Relaxed structures: Ca

Hydrostatic pressure was applied to Ca. The atoms and the lattice relaxed at each pressure.

Ca (Fm-3m), at 1.5 GPa, relaxed in PBEsol (VASP):
{"group": "Fm-3m", "cell": {"a": 5.321}, "sites": [["Ca", "4a", 0, 0, 0]]}

Ca (Fm-3m), at 1.5 GPa, relaxed in LDA (Quantum ESPRESSO):
{"group": "Fm-3m", "cell": {"a": 5.216}, "sites": [["Ca", "4a", 0, 0, 0]]}

Ca (Fm-3m), at 1.5 GPa, relaxed in r2SCAN+D3(BJ) (GPAW):
{"group": "Fm-3m", "cell": {"a": 5.399}, "sites": [["Ca", "4a", 0, 0, 0]]}

Ca (Fm-3m), at 3 GPa, relaxed in PBEsol (VASP):
{"group": "Fm-3m", "cell": {"a": 5.21}, "sites": [["Ca", "4a", 0, 0, 0]]}

Ca (Fm-3m), at 3 GPa, relaxed in LDA (Quantum ESPRESSO):
{"group": "Fm-3m", "cell": {"a": 5.117}, "sites": [["Ca", "4a", 0, 0, 0]]}

Ca (Fm-3m), at 3 GPa, relaxed in r2SCAN+D3(BJ) (GPAW):
{"group": "Fm-3m", "cell": {"a": 5.293}, "sites": [["Ca", "4a", 0, 0, 0]]}

Ca (Fm-3m), at 6 GPa, relaxed in PBEsol (VASP):
{"group": "Fm-3m", "cell": {"a": 5.042}, "sites": [["Ca", "4a", 0, 0, 0]]}

Ca (Fm-3m), at 6 GPa, relaxed in LDA (Quantum ESPRESSO):
{"group": "Fm-3m", "cell": {"a": 4.962}, "sites": [["Ca", "4a", 0, 0, 0]]}

Ca (Fm-3m), at 6 GPa, relaxed in r2SCAN+D3(BJ) (GPAW):
{"group": "Fm-3m", "cell": {"a": 5.126}, "sites": [["Ca", "4a", 0, 0, 0]]}
